Relaxed structures: In4GaP4As

One point defect at a time was put into In4GaP4As: P vacancy (site 2 of 4); In vacancy (site 1 of 4). The perfect cell has 30 atoms. Its lattice was held, and the atoms relaxed.

A neutral P vacancy (site 2 of 4) in In4GaP4As (Cm), 30-atom cell, relaxed in PBE (VASP):
29
Lattice="6.2749 -3.6228 0 6.2749 3.6228 0 -2.0916 1.2076 17.1159" pbc="T T T"
Ga 6.26 -3.614 0.035
Ga 4.187 -0.003 0.025
Ga 8.371 -0.002 0.025
P 2.104 -1.215 0.735
P 6.276 -1.202 0.752
P 4.179 2.411 0.752
In 2.162 -1.248 3.349
In 6.277 -1.242 3.36
In 4.214 2.43 3.36
P 2.108 1.172 4.228
P 6.314 1.211 4.228
P 4.246 -2.452 4.382
In 2.105 1.064 6.811
In 6.406 1.267 6.811
In 4.402 -2.542 7.051
P 8.406 -0.088 7.701
P 4.28 0.01 7.701
In -0.161 0.093 9.69
In 8.283 0.031 10.276
In 4.114 0.057 10.276
As 1.884 -1.087 11.06
As 6.195 -1.277 11.157
As 4.203 2.519 11.157
In 2.028 -1.171 13.783
In 6.25 -1.234 13.844
In 4.194 2.45 13.844
P 4.133 -2.386 14.734
P 2.093 1.226 14.727
P 6.259 1.197 14.727

A neutral In vacancy (site 1 of 4) in In4GaP4As (Cm), 30-atom cell, relaxed in PBE (VASP):
29
Lattice="6.2749 -3.6228 0 6.2749 3.6228 0 -2.0916 1.2076 17.1159" pbc="T T T"
P 2.083 -1.203 0.672
P 6.278 -1.202 0.668
P 4.18 2.41 0.668
In 2.087 -1.205 3.274
In 6.279 -1.206 3.265
In 4.184 2.411 3.265
P 4.188 -2.418 4.17
P 2.093 1.211 4.18
P 6.273 1.205 4.18
In 4.184 -2.416 6.771
In 2.092 1.21 6.776
In 6.273 1.206 6.776
P 0.008 -0.005 7.68
P 4.175 -0.007 7.68
P 8.368 0.01 7.68
In 0.116 -0.067 10.283
In 4.064 -0.07 10.283
In 8.367 0.138 10.283
As 6.278 -1.207 11.25
As 4.185 2.412 11.25
As 2.093 -1.209 11.667
In 6.277 -1.205 13.966
In 4.182 2.412 13.966
P 4.013 -2.317 14.653
P 2.09 0.998 14.65
P 6.456 1.314 14.65
Ga 4.159 -2.401 17.034
Ga 2.088 1.186 17.027
Ga 6.292 1.221 17.027
